Relaxed structures: SrScSn2Si2

Films of SrScSn2Si2 with (010) faces were cut to different thicknesses. Each has the bulk's composition, and bare surfaces. Indices refer to the conventional cell of the ordered crystal (Amm2). The in-plane lattice was held at the bulk's, and all atoms relaxed.

SrScSn2Si2 (Amm2), relaxed in PBEsol (Quantum ESPRESSO):
{"group": "Amm2", "cell": {"a": 6.371, "b": 4.206, "c": 10.18}, "sites": [["Sc", "2b", 0.5, 0, 0.3078], ["Si", "2a", 0, 0, 0.4006], ["Si", "2b", 0.5, 0, 0.6088], ["Sn", "4c", 0.2615, 0, 0.9931], ["Sr", "2a", 0, 0, 0.6967]]}

The (010) surface of SrScSn2Si2 (Amm2), 4.2 Å film, relaxed in PBEsol (Quantum ESPRESSO):
12
Lattice="10.1821 0 0 0 6.3735 0 0 0 15.1224" pbc="T T F"
Sr 9.223 0 5.831
Sn 4.352 1.716 6.293
Sn 4.352 4.657 6.293
Si 9.497 3.187 6.465
Si 6.364 0 7.052
Sc 6.941 3.187 7.513
Sc 1.85 3.187 7.609
Si 1.273 0 8.07
Si 4.406 3.187 8.657
Sn 9.443 1.716 8.829
Sn 9.443 4.657 8.829
Sr 4.132 0 9.291

The (010) surface of SrScSn2Si2 (Amm2), 6.4 Å film, relaxed in PBEsol (Quantum ESPRESSO):
18
Lattice="10.1821 0 0 0 6.3735 0 0 0 17.2448" pbc="T T F"
Sr 8.084 0 6.166
Si 0.933 0 6.389
Sn 5.081 1.659 6.552
Si 9.357 3.187 6.596
Sn 5.081 4.715 6.552
Sc 1.928 3.187 6.845
Sr 2.993 0 8.622
Si 6.166 0 8.622
Sn 0.022 1.562 8.622
Si 4.058 3.187 8.622
Sc 7.266 3.187 8.622
Sn 0.022 4.811 8.622
Sc 1.928 3.187 10.399
Si 9.357 3.187 10.649
Sn 5.081 1.659 10.693
Sn 5.081 4.715 10.693
Si 0.933 0 10.856
Sr 8.084 0 11.079

The (010) surface of SrScSn2Si2 (Amm2), 8.5 Å film, relaxed in PBEsol (Quantum ESPRESSO):
24
Lattice="10.1821 0 0 0 6.3735 0 0 0 19.3673" pbc="T T F"
Sr 8.817 0 6.219
Si 1.897 0 6.286
Sn 4.416 1.547 6.359
Sn 4.416 4.827 6.359
Si 9.219 3.187 6.762
Sc 1.847 3.187 6.889
Si 6.051 0 7.91
Sc 7.028 3.187 8.589
Sn 0.143 1.639 8.725
Si 3.964 3.187 8.656
Sn 0.143 4.735 8.725
Sr 2.968 0 9.097
Sr 8.059 0 10.27
Sn 5.234 1.639 10.643
Sn 5.234 4.735 10.643
Si 9.055 3.187 10.711
Sc 1.937 3.187 10.778
Si 0.96 0 11.457
Sc 6.938 3.187 12.478
Si 4.128 3.187 12.606
Sn 9.507 1.547 13.008
Sn 9.507 4.827 13.008
Sr 3.726 0 13.148
Si 6.988 0 13.081
